Computed properties of Hf3ScAg4 (I4mm)

Hf3ScAg4 was built from ZrAu (P4/nmm) by replacing 25% of the Zr by Sc in an ordered pattern, then replacing Au by Ag, then replacing Zr by Hf.

The DFT code relaxed the cell in r2SCAN, with the DFT code's soft PAW datasets, plane waves to 500 eV, Gaussian smearing of 0.1 eV. A copy was also relaxed with the hybrid HSE12, PBEsol and the machine-learned potential MACE-MPA-0.

Computing times, on virtual CPUs of a shared AMD EPYC server
Method | k-points | One run
r2SCAN | 8×8×8 | 2.3 min on 1 CPU
PBEsol | 8×8×8 | 74 s on 1 CPU
r2SCAN+SOC | 8×8×8 | 2.9 min on 2 CPUs
HSE12 | 7×7×7 | 2.2 min on 12 CPUs
MACE-MPA-0 | n/a | under 1 s on 1 CPU
One run is the wall time to compute the 8-atom cell from scratch, at fixed geometry with those k-points, plus any analysis of its bands, orbitals and charges, which differs between methods.

HSE12 tends to make a metal's bands too wide and its moments too large, so a GGA is often nearer to measurement. HSE12 is a refit of the screened hybrid HSE06, with more exact exchange. The density of states is a broadened average over interpolated bands, and can be 20% or more from the value at the Fermi level itself.

data_Hf3ScAg4
_symmetry_space_group_name_H-M 'I4mm'
_symmetry_Int_Tables_number 107
_cell_length_a 4.858
_cell_length_b 4.858
_cell_length_c 13.173
_cell_angle_alpha 90
_cell_angle_beta 90
_cell_angle_gamma 90
loop_
_atom_site_label
_atom_site_fract_x
_atom_site_fract_y
_atom_site_fract_z
Sc1 0 0 0.8223
Hf1 0 0 0.3204
Hf2 0 0.5 0.1791
Ag1 0 0 0.0575
Ag2 0 0 0.5576
Ag3 0 0.5 0.442

Property | r2SCAN | HSE12 | PBEsol | MACE-MPA-0
Formation energy (eV/atom) | −0.122 | n/a | −0.157 | −0.138
Volume per atom (Å³) | 19.43 | 19.76 | 18.90 | 19.54
Bulk modulus (GPa) | n/a | n/a | 119 | 112
Density of states at E_F (states/eV per atom) | 0.61 | 0.43 | 0.62 | n/a
Shear modulus (GPa) | n/a | n/a | 54 | 49
Debye temperature from elasticity (K) | n/a | n/a | 275 | 263
Highest phonon at Γ (cm⁻¹) | 233 | n/a | 235 | 217

It has no band gap in r2SCAN. It has none in HSE12 either.

At 0 K, r2SCAN finds no imaginary vibration at the zone centre.